Computed properties of YNi2TaO6 (R3)

This crystal was derived from ScNi2TaO6 (R3) by replacing Sc by Y.

The geometry is from HSE06 (our DFT code, 420 eV cutoff) under symmetry constraints. Single-point runs followed with PBEsol+U (VASP; U = 6.4 eV on Ni d). Values from r2SCAN (our DFT code) follow a separate relaxation.

Computing times, on virtual CPUs of a shared AMD EPYC server
Method | k-points | One run
HSE06 (our DFT code) | 3×3×3 | 80 s on 1 CPU
r2SCAN (our DFT code) | 6×6×6 | 1.7 min on 1 CPU
PBEsol+U (VASP) | 6×6×6 | not given
r2SCAN (our DFT code, second run) | 6×6×6 | 4 min on 2 CPUs
TASK (VASP) | 6×6×6 | not given
PBEsol+DMFT (w2dynamics) | 8×8×8 | not given
One run is the wall time to compute the 10-atom cell from scratch, at fixed geometry with those k-points, plus any analysis of its bands, orbitals and charges, which differs between methods. Semilocal runs correct the energies, forces and stresses of HSE06 (our DFT code) for a coarse k-mesh, and a single run's time leaves them out. DMFT's k-points and times are for primitive cells, which can have fewer atoms, and one run covers its bands and all the iterations of its loop.

The HSE06 k-mesh is coarse, which can put its gap about 0.05 eV off. Bulk YNi2TaO6 was computed with one antiparallel order, which can lower its symmetry. At its relaxed geometry under PBEsol, the parallel order ends about 125 meV per magnetic atom higher, and no other order was tried. That test may not hold for HSE06, which finds much larger moments.

Band gap (eV): HSE06 gives 4.68, r2SCAN gives 2.42, PBEsol+U gives 3.56
Formation energy (eV/atom): HSE06 gives −2.568, r2SCAN gives −2.525
Volume per atom (Å³): HSE06 gives 11.45, r2SCAN gives 11.38
Bulk modulus (GPa): HSE06 gives 169, r2SCAN gives 168
Harmonic-mean electron mass (m_e): r2SCAN gives 3.584

In HSE06 the gap is indirect. PBEsol in our DFT code disagrees on the band gap, giving 0.96 eV. Dynamical mean-field theory (PBEsol+DMFT in w2dynamics; U = 8.9 eV and J = 0.93 eV on Ni d; a static U of 8 eV on O p) describes the paramagnet at 600 K. Such results depend on U and J, and a gap is typically 0.6 eV off. The paramagnet is an insulator, whose states are 58% Ni d just below the gap and 5% just above. It has a gap of about 3.9 eV and unscreened d moments of up to 1.9 μB.

At 0 K, PBEsol in our DFT code finds no imaginary vibration at the zone centre.

The crystal is trigonal (R3). Its primitive cell in POSCAR format:
YNi2TaO6
1.0
2.63 1.5185 4.7767
-2.63 1.5185 4.7767
0 -3.0369 4.7767
O Y Ni Ta
6 1 2 1
Direct
0.0746 0.4162 0.7206
0.4162 0.7206 0.0746
0.7206 0.0746 0.4162
0.8686 0.6249 0.1945
0.6249 0.1945 0.8686
0.1945 0.8686 0.6249
0.2898 0.2898 0.2898
0.9989 0.9989 0.9989
0.4987 0.4987 0.4987
0.798 0.798 0.798